Relaxed structures: GeSb

Films of GeSb with (001) faces were cut to different thicknesses. Each has the bulk's composition, and bare surfaces. The in-plane lattice was held at the bulk's, and all atoms relaxed.

The (001) surface of GeSb (Fm-3m), 5.7 Å film, relaxed in PBEsol (GPAW):
4
Lattice="4.0455 0 0 0 4.0455 0 0 0 15.8622" pbc="T T F"
Sb 2.023 2.023 6.24
Ge 0 0 6.913
Ge 2.023 2.023 8.949
Sb 0 0 9.622

The (001) surface of GeSb (Fm-3m), 8.6 Å film, relaxed in PBEsol (GPAW):
6
Lattice="4.0455 0 0 0 4.0455 0 0 0 18.7243" pbc="T T F"
Sb 2.023 2.023 6.53
Ge 0 0 6.605
Sb 0 0 9.362
Ge 2.023 2.023 9.362
Ge 0 0 12.119
Sb 2.023 2.023 12.194

The (001) surface of GeSb (Fm-3m), 11.4 Å film, relaxed in PBEsol (GPAW):
8
Lattice="4.0455 0 0 0 4.0455 0 0 0 21.5865" pbc="T T F"
Sb 2.023 2.023 6.053
Ge 0 0 6.664
Ge 2.023 2.023 8.794
Sb 0 0 9.402
Sb 2.023 2.023 12.184
Ge 0 0 12.792
Ge 2.023 2.023 14.922
Sb 0 0 15.533

The (001) surface of GeSb (Fm-3m), 14.3 Å film, relaxed in PBEsol (GPAW):
10
Lattice="4.0455 0 0 0 4.0455 0 0 0 24.4486" pbc="T T F"
Sb 2.023 2.023 6.536
Ge 0 0 6.616
Sb 0 0 9.342
Ge 2.023 2.023 9.31
Ge 0 0 12.224
Sb 2.023 2.023 12.224
Sb 0 0 15.106
Ge 2.023 2.023 15.139
Ge 0 0 17.833
Sb 2.023 2.023 17.912
